Relaxed structures: TiCoAl

In TiCoAl, every Co atom was replaced by Cu, Mo or Ir. Each began in the structure of TiCoAl, and the atoms and the lattice relaxed within its symmetry.

TiMoAl (P3m1), held on the lattice of TiCoAl, relaxed in PBE (VASP):
{"group": "P3m1", "cell": {"a": 2.857, "c": 6.094}, "sites": [["Al", "1a", 0, 0, 0.6623], ["Mo", "1c", "2/3", "1/3", 0.3325], ["Ti", "1b", "1/3", "2/3", 0.0052]]}
